Relaxed structures: Sn5Ge11

The amount of As in Sn5Ge11 was varied, by putting it in place of one Ge atom (site 3 of 7) in cells of 32 and 16 atoms. In each cell the atoms and the lattice relaxed.

As substituting for Ge (site 3 of 7) in Sn5Ge11 (Pmm2), 4.55% As, relaxed in PBEsol:
{"group": "Amm2", "cell": {"a": 16.899, "b": 8.442, "c": 11.933}, "sites": [["As", "2b", 0.5, 0, 0.8936], ["Ge", "2a", 0, 0, 0.3717], ["Ge", "2a", 0, 0, 0.8714], ["Ge", "2b", 0.5, 0, 0.3964], ["Ge", "4c", 0.1194, 0, 0.4911], ["Ge", "4c", 0.1199, 0, 0.9902], ["Ge", "4c", 0.3766, 0, 0.0116], ["Ge", "4c", 0.3772, 0, 0.5086], ["Ge", "4d", 0, 0.2498, 0.2586], ["Ge", "8f", 0.2549, 0.2488, 0.2403], ["Ge", "8f", 0.3748, 0.2474, 0.6242], ["Sn", "4c", 0.2523, 0, 0.3723], ["Sn", "4c", 0.2531, 0, 0.8707], ["Sn", "4e", 0.5, 0.2452, 0.2583], ["Sn", "8f", 0.1229, 0.2496, 0.1215]]}

As substituting for Ge (site 3 of 7) in Sn5Ge11 (Pmm2), 9.09% As, relaxed in PBEsol:
16
Lattice="0 -4.276 0 -5.9252 0 0 0 0 -16.8583" pbc="T T T"
Sn -1.423 -2.138 -14.793
Ge -5.812 0 -14.84
Ge -2.848 -2.138 -12.568
Sn -4.39 0 -12.591
Ge -1.462 -2.138 -10.544
Ge -0.163 0 -10.52
Sn -3.061 -2.138 -8.429
As -4.692 0 -8.429
Ge -1.462 -2.138 -6.314
Ge -0.163 0 -6.338
Ge -2.848 -2.138 -4.291
Sn -4.39 0 -4.268
Sn -1.423 -2.138 -2.066
Ge -5.812 0 -2.019
Ge -3.07 -2.138 0
Ge -4.383 0 0
